Relaxed structures: ZrN

One point defect at a time was put into ZrN: N vacancy; Zr vacancy; B interstitial. The perfect cell has 36 atoms. Its lattice was held, and the atoms relaxed.

A neutral B interstitial in ZrN (P63/mmc), 36-atom cell, relaxed in PBE (VASP):
37
Lattice="4.7907 -2.7659 5.4952 0 -5.5318 -5.4952 4.7907 2.7659 -5.4952" pbc="T T T"
N 4.751 -2.78 -8.228
Zr 1.57 -4.647 -6.86
Zr 4.758 -4.629 -6.87
Zr 3.178 -1.857 -6.85
Zr 4.751 0.899 -6.864
Zr 7.954 -4.657 -6.849
Zr 6.331 -1.847 -6.849
N 9.546 -5.535 -5.486
N 4.756 -2.786 -5.476
N 6.368 -0.029 -5.486
N 7.92 -2.803 -5.434
Zr 6.235 -3.776 -4.053
Zr 3.056 -3.544 -4.136
Zr 4.759 -0.913 -4.104
N 4.419 -4.825 -3.374
B 3.248 -5.5 -2.806
N 6.556 -5.667 -2.664
N 1.528 -2.753 -2.724
N 7.916 -2.806 -2.716
N 4.758 -2.553 -2.664
N 3.172 -0.012 -2.744
N 6.356 -0.027 -2.733
Zr 6.368 -1.851 -1.355
Zr 3.148 -1.849 -1.365
Zr 4.794 -4.608 -1.3
N 6.303 -5.539 0.002
N 4.742 -2.836 0.002
N 7.958 -2.781 0.01
N 3.132 -0.036 -0.043
N 6.352 -0.02 0.019
Zr 4.712 -6.474 1.388
Zr 3.136 -3.746 1.388
Zr 6.358 -3.705 1.408
Zr 4.847 -1.113 1.36
Zr 7.976 -0.954 1.392
Zr 1.55 -0.949 1.381
N 4.767 -2.832 2.772
